Relaxed structures: Al7P5As2

In Al7P5As2, every P atom was replaced by N or Sb. Each began in the structure of Al7P5As2, and the atoms and the lattice relaxed within its symmetry.

Al7P5As2 (R3m), relaxed in PBEsol (VASP):
{"group": "R3m", "cell": {"a": 3.91, "c": 67.067}, "sites": [["Al", "3a", 0, 0, 0.0012], ["Al", "3a", 0, 0, 0.1417], ["Al", "3a", 0, 0, 0.2878], ["Al", "3a", 0, 0, 0.4282], ["Al", "3a", 0, 0, 0.5714], ["Al", "3a", 0, 0, 0.7147], ["Al", "3a", 0, 0, 0.8551], ["As", "3a", 0, 0, 0.608], ["As", "3a", 0, 0, 0.8917], ["P", "3a", 0, 0, 0.0366], ["P", "3a", 0, 0, 0.177], ["P", "3a", 0, 0, 0.3231], ["P", "3a", 0, 0, 0.4635], ["P", "3a", 0, 0, 0.75]]}

Al7N5As2 (R3m), unstable to distortion according to a learned potential, relaxed in PBEsol (VASP):
{"group": "R3m", "cell": {"a": 3.098, "c": 66.27}, "sites": [["Al", "3a", 0, 0, 0.165], ["Al", "3a", 0, 0, 0.2795], ["Al", "3a", 0, 0, 0.4245], ["Al", "3a", 0, 0, 0.5747], ["Al", "3a", 0, 0, 0.6888], ["Al", "3a", 0, 0, 0.8699], ["Al", "3a", 0, 0, 0.9843], ["As", "3a", 0, 0, 0.1271], ["As", "3a", 0, 0, 0.3816], ["N", "3a", 0, 0, 0.251], ["N", "3a", 0, 0, 0.5462], ["N", "3a", 0, 0, 0.6603], ["N", "3a", 0, 0, 0.8413], ["N", "3a", 0, 0, 0.9558]]}

Al7Sb5As2 (R3m), relaxed in r2SCAN (VASP):
{"group": "R3m", "cell": {"a": 4.272, "c": 73.314}, "sites": [["Al", "3a", 0, 0, 0.1454], ["Al", "3a", 0, 0, 0.2816], ["Al", "3a", 0, 0, 0.4294], ["Al", "3a", 0, 0, 0.5715], ["Al", "3a", 0, 0, 0.7135], ["Al", "3a", 0, 0, 0.8614], ["Al", "3a", 0, 0, 0.9975], ["As", "3a", 0, 0, 0.6051], ["As", "3a", 0, 0, 0.895], ["Sb", "3a", 0, 0, 0.034], ["Sb", "3a", 0, 0, 0.1818], ["Sb", "3a", 0, 0, 0.318], ["Sb", "3a", 0, 0, 0.4658], ["Sb", "3a", 0, 0, 0.7499]]}

Al7Sb5As2 (R3m), relaxed in PBEsol (VASP):
{"group": "R3m", "cell": {"a": 4.266, "c": 73.181}, "sites": [["Al", "3a", 0, 0, 0.0024], ["Al", "3a", 0, 0, 0.1386], ["Al", "3a", 0, 0, 0.2865], ["Al", "3a", 0, 0, 0.4285], ["Al", "3a", 0, 0, 0.5706], ["Al", "3a", 0, 0, 0.7184], ["Al", "3a", 0, 0, 0.8546], ["As", "3a", 0, 0, 0.1049], ["As", "3a", 0, 0, 0.3948], ["Sb", "3a", 0, 0, 0.2501], ["Sb", "3a", 0, 0, 0.5342], ["Sb", "3a", 0, 0, 0.682], ["Sb", "3a", 0, 0, 0.8182], ["Sb", "3a", 0, 0, 0.9661]]}
